Relaxed structures: TaNbN2

The amount of Ti in TaNbN2 was varied, by putting it in place of one Ta atom in cells of 32 and 16 atoms. In each cell the atoms and the lattice relaxed.

Ti substituting for Ta in TaNbN2 (Pmc21), 12.5% Ti, relaxed in PBE (VASP):
32
Lattice="0 5.6911 5.6694 0 -5.7014 5.68 6.4301 0.0052 -5.6747" pbc="T T T"
Nb 4.818 1.015 -3.104
N 4.824 -0.916 -2.279
Nb 1.613 -0.979 -0.265
Nb 4.848 -1.026 -0.26
Ta 3.223 2.193 0.121
N 4.83 0.918 0.53
N 4.829 -4.734 0.564
N 1.602 0.962 0.559
N 3.224 -1.551 0.926
Nb 1.612 1.009 2.57
Nb 4.833 1.009 2.561
Ta 0 -2.191 2.929
Ta 3.214 -2.211 2.971
Ta 3.216 3.485 2.965
N 1.606 -0.921 3.396
N 4.821 -0.918 3.391
N 1.609 4.778 3.386
N 0 1.551 3.738
N 3.208 -4.166 3.765
N 3.222 1.53 3.76
Nb 1.582 -1.031 5.415
Nb 4.817 -0.984 5.409
Ti 0 -3.565 5.736
Ta 0 2.205 5.78
Ta 3.207 2.188 5.796
N 1.6 0.913 6.204
N 0 -1.632 6.577
N 3.206 -1.556 6.6
N 0 4.158 6.581
Nb 1.597 1.004 8.236
Ta 0 -2.193 8.614
N 0 1.554 9.411

Ti substituting for Ta in TaNbN2 (Pmc21), 25% Ti, relaxed in PBE (VASP):
16
Lattice="-6.4357 0 0 3.2179 -0.0048 5.6877 -3.2179 5.6664 -0.0053" pbc="T T T"
Ti -6.436 2.122 0.058
Ta -3.218 2.147 0.103
N -4.841 0.947 0.555
N -1.595 0.947 0.555
N -6.436 4.053 0.9
N -3.218 4.102 0.909
Nb -4.822 1.019 2.58
Nb -1.614 1.019 2.58
Ta -6.436 3.498 2.947
Ta -3.218 3.496 2.935
N -4.831 4.766 3.415
N -1.605 4.766 3.415
N -3.218 1.559 3.75
N 0 1.536 3.751
Nb -4.806 4.662 5.433
Nb -1.629 4.662 5.433
